Relaxed structures: AlSb

Films of AlSb with (100) faces were cut to different thicknesses. Each has the bulk's composition, and bare surfaces. The in-plane lattice was held at the bulk's, and all atoms relaxed.

The (100) surface of AlSb (I-4m2), 5.4 Å film, relaxed in PBEsol (VASP):
4
Lattice="3.0899 0 0 0 5.4263 0 0 0 15.7134" pbc="T T F"
Sb 1.932 2.713 6.146
Al 1.93 0 7.138
Al 0.385 2.713 8.575
Sb 0.387 0 9.567

The (100) surface of AlSb (I-4m2), 10.9 Å film, relaxed in PBEsol (VASP):
8
Lattice="3.0899 0 0 0 5.4263 0 0 0 21.1402" pbc="T T F"
Sb 1.69 2.713 6.174
Al 1.74 0 6.982
Al 1.034 2.713 8.902
Sb 0.17 0 9.38
Sb 1.715 2.713 11.76
Al 2.579 0 12.239
Al 0.195 2.713 14.158
Sb 0.145 0 14.966

The (100) surface of AlSb (I-4m2), 16.3 Å film, relaxed in PBEsol (VASP):
12
Lattice="3.0899 0 0 0 5.4263 0 0 0 26.5669" pbc="T T F"
Sb 1.597 2.713 6.357
Al 1.74 0 7.036
Al 0.983 2.713 9.083
Sb 0.166 0 9.443
Sb 1.765 2.713 11.886
Al 2.247 0 12.103
Al 0.702 2.713 14.464
Sb 0.22 0 14.681
Sb 1.711 2.713 17.124
Al 2.528 0 17.484
Al 0.195 2.713 19.531
Sb 0.052 0 20.21

The (100) surface of AlSb (I-4m2), 21.7 Å film, relaxed in PBEsol (VASP):
16
Lattice="3.0899 0 0 0 5.4263 0 0 0 31.9937" pbc="T T F"
Sb 1.539 2.713 6.248
Al 1.665 0 6.959
Al 1.016 2.713 9.015
Sb 0.092 0 9.36
Sb 1.621 2.713 11.879
Al 2.312 0 12.055
Al 0.869 2.713 14.583
Sb 0.157 0 14.695
Sb 1.702 2.713 17.299
Al 2.414 0 17.411
Al 0.767 2.713 19.938
Sb 0.076 0 20.114
Sb 1.637 2.713 22.634
Al 2.561 0 22.979
Al 0.12 2.713 25.035
Sb 3.084 0 25.746
